Relaxed structures: TaMoSi2C4

Films of TaMoSi2C4 with (11-20) faces were cut to different thicknesses. Each has the bulk's composition, and bare surfaces. Indices refer to the conventional cell of the ordered crystal (P3m1). The in-plane lattice was held at the bulk's, and all atoms relaxed.

The (11-20) surface of TaMoSi2C4 (P3m1), 4.7 Å film, relaxed in r2SCAN:
24
Lattice="11.0251 0 0 0 5.4523 0 0 0 16.1341" pbc="T T F"
C 10.717 1.176 6.365
C 2.806 2.609 6.469
C 8.19 4.543 6.546
C 5.602 0.823 6.552
Ta 0.756 2.817 6.668
Si 9.01 0.685 6.761
Mo 3.713 0.897 6.846
Si 6.445 4.701 6.775
Ta 0.474 0.265 8.067
Si 6.277 1.761 8.067
C 8.198 1.813 8.067
Mo 3.518 3.47 8.067
C 5.68 3.556 8.067
Si 8.793 3.613 8.067
C 10.628 3.884 8.067
C 2.457 5.112 8.067
Mo 3.713 0.897 9.288
Si 9.01 0.685 9.373
Si 6.445 4.701 9.36
Ta 0.756 2.817 9.466
C 5.602 0.823 9.582
C 8.19 4.543 9.588
C 2.806 2.609 9.665
C 10.717 1.176 9.769

The (11-20) surface of TaMoSi2C4 (P3m1), 4.7 Å film, relaxed in PBEsol:
24
Lattice="11.0098 0 0 0 5.4276 0 0 0 16.1341" pbc="T T F"
C 10.707 1.26 6.367
C 2.814 2.525 6.476
C 8.191 4.525 6.539
C 5.569 0.81 6.552
Ta 0.788 2.889 6.671
Si 9.013 0.696 6.764
Mo 3.68 0.811 6.847
Si 6.439 4.673 6.777
Ta 0.475 0.344 8.067
Si 6.261 1.738 8.067
C 8.182 1.806 8.067
Mo 3.524 3.397 8.067
C 5.665 3.529 8.067
Si 8.785 3.598 8.067
C 10.616 3.929 8.067
C 2.401 4.985 8.067
Mo 3.68 0.811 9.288
Si 9.013 0.696 9.371
Si 6.439 4.673 9.357
Ta 0.788 2.889 9.463
C 5.569 0.81 9.582
C 8.191 4.525 9.595
C 2.814 2.525 9.658
C 10.707 1.26 9.767

The (11-20) surface of TaMoSi2C4 (P3m1), 6.3 Å film, relaxed in r2SCAN:
32
Lattice="11.0251 0 0 0 5.4523 0 0 0 17.7011" pbc="T T F"
C 10.759 0.965 6.403
C 2.692 2.776 6.378
C 5.543 0.832 6.617
Mo 3.615 1.09 6.632
Ta 0.632 2.706 6.552
C 8.146 4.597 6.63
Si 9.03 0.698 6.779
Si 6.399 4.705 6.841
Si 6.31 1.796 8.01
C 8.241 1.805 8.04
Si 8.835 3.604 8.026
C 10.694 3.8 7.976
C 2.773 5.298 7.975
Ta 0.705 0.141 8.091
Mo 3.574 3.417 8.055
C 5.721 3.571 8.098
Mo 3.574 0.691 9.646
C 5.721 0.845 9.603
Ta 0.705 2.868 9.61
Si 8.835 0.878 9.675
C 10.694 1.074 9.725
C 2.773 2.571 9.726
Si 6.31 4.522 9.691
C 8.241 4.531 9.661
Si 6.399 1.979 10.86
Si 9.03 3.424 10.922
C 8.146 1.871 11.071
C 5.543 3.558 11.084
Mo 3.615 3.817 11.069
Ta 0.632 5.433 11.149
C 2.692 0.05 11.323
C 10.759 3.691 11.298

The (11-20) surface of TaMoSi2C4 (P3m1), 6.3 Å film, relaxed in PBEsol:
32
Lattice="11.0098 0 0 0 5.4276 0 0 0 17.7011" pbc="T T F"
C 10.766 1.015 6.408
C 2.722 2.788 6.402
C 5.5 0.795 6.612
Ta 0.669 2.748 6.575
C 8.141 4.55 6.61
Mo 3.585 1.073 6.651
Si 9.045 0.668 6.802
Si 6.391 4.661 6.847
Si 6.293 1.753 8.011
C 8.222 1.771 8.041
Si 8.81 3.568 8.029
C 10.66 3.828 7.973
C 2.744 5.266 7.976
Ta 0.699 0.171 8.1
Mo 3.582 3.435 8.08
C 5.71 3.523 8.108
Mo 3.582 0.721 9.621
C 5.71 0.81 9.593
Ta 0.699 2.884 9.602
Si 8.81 0.854 9.672
C 10.66 1.114 9.728
C 2.744 2.552 9.725
Si 6.293 4.467 9.69
C 8.222 4.484 9.661
Si 6.391 1.947 10.854
Si 9.045 3.382 10.899
Mo 3.585 3.787 11.05
Ta 0.669 0.034 11.126
C 8.141 1.836 11.091
C 5.5 3.509 11.089
C 2.722 0.074 11.299
C 10.766 3.729 11.293

The (11-20) surface of TaMoSi2C4 (P3m1), 7.8 Å film, relaxed in r2SCAN:
40
Lattice="11.0251 0 0 0 5.4523 0 0 0 19.2682" pbc="T T F"
C 2.646 2.762 6.321
C 10.753 0.944 6.366
Ta 0.609 2.712 6.501
C 5.594 0.848 6.605
C 8.172 4.575 6.634
Mo 3.671 1.121 6.677
Si 9.03 0.685 6.8
Si 6.425 4.714 6.84
Mo 3.573 3.48 7.946
C 2.783 5.327 7.939
Ta 0.716 0.138 8.018
C 10.747 3.751 8.022
Si 6.283 1.792 8.06
C 8.229 1.81 8.06
C 5.704 3.58 8.081
Si 8.845 3.603 8.064
Mo 3.47 0.906 9.634
C 5.712 0.874 9.634
Si 8.815 0.864 9.634
C 10.671 0.92 9.634
Ta 0.659 2.715 9.634
C 2.761 2.794 9.634
Si 6.294 4.532 9.634
C 8.231 4.487 9.634
Si 6.283 1.792 11.208
C 8.229 1.81 11.208
C 5.704 3.58 11.188
Si 8.845 3.603 11.204
C 10.747 3.751 11.246
Ta 0.716 0.138 11.251
Mo 3.573 3.48 11.323
C 2.783 5.327 11.33
Si 6.425 4.714 12.428
Si 9.03 0.685 12.469
Mo 3.671 1.121 12.591
C 8.172 4.575 12.634
C 5.594 0.848 12.663
Ta 0.609 2.712 12.767
C 10.753 0.944 12.902
C 2.646 2.762 12.947

The (11-20) surface of TaMoSi2C4 (P3m1), 7.8 Å film, relaxed in PBEsol:
40
Lattice="11.0098 0 0 0 5.4276 0 0 0 19.2682" pbc="T T F"
C 10.769 0.949 6.37
C 2.622 2.771 6.353
Ta 0.604 2.741 6.486
C 5.567 0.821 6.589
C 8.183 4.527 6.615
Mo 3.659 1.132 6.735
Si 9.043 0.661 6.823
Si 6.432 4.682 6.84
Ta 0.715 0.145 8.03
Mo 3.578 3.493 7.963
C 10.729 3.736 8.031
C 2.765 5.317 7.974
Si 6.258 1.764 8.058
C 8.207 1.781 8.06
C 5.695 3.553 8.079
Si 8.827 3.567 8.068
Si 8.795 0.847 9.634
Mo 3.491 0.917 9.634
C 5.682 0.856 9.634
C 10.654 0.942 9.634
Ta 0.664 2.733 9.634
C 2.762 2.793 9.634
Si 6.281 4.496 9.634
C 8.215 4.452 9.634
Ta 0.715 0.145 11.238
Si 6.258 1.764 11.21
C 8.207 1.781 11.208
C 5.695 3.553 11.189
Si 8.827 3.567 11.201
C 10.729 3.736 11.237
Mo 3.578 3.493 11.306
C 2.765 5.317 11.294
Si 9.043 0.661 12.446
Si 6.432 4.682 12.428
Mo 3.659 1.132 12.534
C 5.567 0.821 12.679
C 8.183 4.527 12.653
Ta 0.604 2.741 12.782
C 10.769 0.949 12.898
C 2.622 2.771 12.915
